Crystal record: Mg2NiPd (Fm-3m)

This crystal was modelled from Mg2NiCu (Fm-3m) by replacing Cu by Pd.

We optimised the atoms and lattice with plane-wave r2SCAN in our DFT code, keeping the symmetry. For comparison we relaxed it with the hybrid HSE06 (our DFT code) and PBEsol (our DFT code).

Computing times, on virtual CPUs of a shared AMD EPYC server
Method | k-points | One run
r2SCAN (our DFT code) | 11×11×11 | 25 s on 1 CPU
PBEsol (our DFT code) | 11×11×11 | 16 s on 1 CPU
MS2 (VASP) | 11×11×11 | not given
HSE06 (our DFT code) | 9×9×9 | 29 s on 4 CPUs
One run is the wall time to compute the 4-atom cell from scratch, at fixed geometry with those k-points, plus any analysis of its bands, orbitals and charges, which differs between methods.

The properties listed below are for a state with no moment on Ni. The plasma energy is the unscreened one, from the bands' slopes on the Fermi surface, which was sampled on a fine grid of its own, and not on the k-mesh. It is not the plasmon's energy, which is shifted by transitions between bands. Among metals that have been measured, Drude fits to optical data mostly come within 10% of such values for simple and noble metals. They are up to about 40% lower for transition metals and their compounds, and lower still for strongly correlated ones. The product ρλ of resistivity and mean free path follows from the Fermi surface alone, which was sampled on a fine grid of its own, and not on the k-mesh. It assumes one mean free path λ for all electrons, and gives neither ρ nor λ by itself. The smaller it is, the less resistivity a thin film's or wire's surfaces add. As a guide to real films it is rough: among metals that have been measured, fits to resistivity against thickness match it for some, and are larger for most, at times tenfold. HSE06 tends to make a metal's bands too wide and its moments too large, so a GGA is often nearer to measurement.

Cubic, Fm-3m (No. 225), with a = 6.181 Å
Mg 8c (1/4, 1/4, 1/4)
Ni 4a (0, 0, 0)
Pd 4b (0, 0, 1/2)

At 0 K, r2SCAN finds no imaginary vibration at the zone centre, though HSE06 finds it unstable against strain.

Property | Method and value
Formation energy (eV/atom) | r2SCAN gives −0.384, HSE06 gives −0.495, PBEsol gives −0.382
Volume per atom (Å³) | r2SCAN gives 14.76, HSE06 gives 14.89, PBEsol gives 14.64
Drude plasma energy (mean over directions), in eV | r2SCAN gives 6.53, PBEsol gives 6.58
Resistivity times mean free path, ρλ (mean over directions), in 10⁻¹⁶ Ω m² | r2SCAN gives 8.24, PBEsol gives 7.99

It has no band gap in r2SCAN. It has none in HSE06 either.